Relaxed structures: ZrC

In ZrC, one Zr atom in 16 was replaced by Mn or Sb. All runs used one cell of 32 atoms, in which the atoms and the lattice relaxed.

ZrC (Fm-3m), relaxed in OFR2 (VASP):
{"group": "Fm-3m", "cell": {"a": 4.693}, "sites": [["C", "4b", 0, 0, 0.5], ["Zr", "4a", 0, 0, 0]]}

Mn substituting for Zr in ZrC (Fm-3m), 1 in 16, spin-polarized, relaxed in r2SCAN (our DFT code):
{"group": "Im-3m", "cell": {"a": 9.374}, "sites": [["C", "8c", 0.25, 0.25, 0.25], ["C", "12d", 0, 0.25, 0.5], ["C", "12e", 0, 0, 0.2451], ["Mn", "2a", 0, 0, 0], ["Zr", "6b", 0, 0, 0.5], ["Zr", "24h", 0, 0.2487, 0.2487]]}

Mn substituting for Zr in ZrC (Fm-3m), 1 in 16, spin-polarized, relaxed in PBEsol (our DFT code):
{"group": "Im-3m", "cell": {"a": 9.282}, "sites": [["C", "8c", 0.25, 0.25, 0.25], ["C", "12d", 0, 0.25, 0.5], ["C", "12e", 0, 0, 0.2435], ["Mn", "2a", 0, 0, 0], ["Zr", "6b", 0, 0, 0.5], ["Zr", "24h", 0, 0.2486, 0.2486]]}

Mn substituting for Zr in ZrC (Fm-3m), 1 in 16, spin-polarized, relaxed in OFR2 (VASP):
{"group": "Im-3m", "cell": {"a": 9.333}, "sites": [["C", "8c", 0.25, 0.25, 0.25], ["C", "12d", 0, 0.25, 0.5], ["C", "12e", 0, 0, 0.244], ["Mn", "2a", 0, 0, 0], ["Zr", "6b", 0, 0, 0.5], ["Zr", "24h", 0, 0.2487, 0.2487]]}

Sb substituting for Zr in ZrC (Fm-3m), 1 in 16, relaxed in r2SCAN (our DFT code):
{"group": "Im-3m", "cell": {"a": 9.425}, "sites": [["C", "8c", 0.25, 0.25, 0.25], ["C", "12d", 0, 0.25, 0.5], ["C", "12e", 0, 0, 0.2504], ["Sb", "2a", 0, 0, 0], ["Zr", "6b", 0, 0, 0.5], ["Zr", "24h", 0, 0.2506, 0.2506]]}

Sb substituting for Zr in ZrC (Fm-3m), 1 in 16, relaxed in PBEsol (our DFT code):
{"group": "Im-3m", "cell": {"a": 9.347}, "sites": [["C", "8c", 0.25, 0.25, 0.25], ["C", "12d", 0, 0.25, 0.5], ["C", "12e", 0, 0, 0.2514], ["Sb", "2a", 0, 0, 0], ["Zr", "6b", 0, 0, 0.5], ["Zr", "24h", 0, 0.2507, 0.2507]]}

Sb substituting for Zr in ZrC (Fm-3m), 1 in 16, relaxed in OFR2 (VASP):
{"group": "Im-3m", "cell": {"a": 9.395}, "sites": [["C", "8c", 0.25, 0.25, 0.25], ["C", "12d", 0, 0.25, 0.5], ["C", "12e", 0, 0, 0.2516], ["Sb", "2a", 0, 0, 0], ["Zr", "6b", 0, 0, 0.5], ["Zr", "24h", 0, 0.2507, 0.2507]]}
